Orthorhombic Fe8SeSTe6 from first principles

Fe8SeSTe6 was derived from Fe4STe3 (I4mm; itself made from Fe4SeTe3 by substitution) by replacing 50% of the S by Se in an ordered pattern.

How was it computed?
We optimised the atoms and lattice with plane-wave PBE in VASP, keeping the symmetry. We then ran LDA (GPAW) on the result. For comparison we relaxed it with the machine-learned potential PET-OMat-S.

Computing times, on virtual CPUs of a shared server
Method | k-points | One run
PBE (VASP) | 5×5×4 | not given
LDA (GPAW) | 5×5×4 | 18 min on 8 CPUs
PET-OMat-S | n/a | under 1 s on 1 CPU
One run is the wall time to compute the 16-atom cell from scratch, at fixed geometry with those k-points, plus any analysis of its bands, orbitals and charges, which differs between methods.

The formation energy's elemental references include the S8 molecule. The spins were started parallel, and another order may lie lower.

Where are the atoms?
The crystal is orthorhombic (Amm2). Its primitive cell in fractional coordinates:
a, b, c = 7.931, 7.931, 7.16 Å; α, β, γ = 90°, 90°, 53.75°
Se 0.6328 0.6328 0
S 0.148 0.148 0.5
Fe 0.9955 0.4977 0
Fe 0.4944 0.9988 0.5
Fe 0.4977 0.9955 0
Fe 0.9988 0.4944 0.5
Fe 0.7469 0.7469 0.7508
Fe 0.247 0.247 0.2523
Fe 0.7469 0.7469 0.2492
Fe 0.247 0.247 0.7477
Te 0.6165 0.6165 0.5
Te 0.1167 0.1167 0
Te 0.1281 0.6278 0.2502
Te 0.6278 0.1281 0.7498
Te 0.6278 0.1281 0.2502
Te 0.1281 0.6278 0.7498

What is known of its stability?
At 0 K, PET-OMat-S finds no imaginary vibration at the zone centre.

What does the calculation predict?
Formation energy (eV/atom): PBE gives −0.122, PET-OMat-S gives −0.129
Spin moment per atom (μB): PBE gives 0.93, LDA gives 0.88
Volume per atom (Å³): PBE gives 22.70, PET-OMat-S gives 22.14
Bulk modulus (GPa): PET-OMat-S gives 28

It has no band gap in PBE, and the states at the Fermi level are mainly Fe d. In Quantum ESPRESSO, PBE gives a formation energy of −0.073 eV/atom.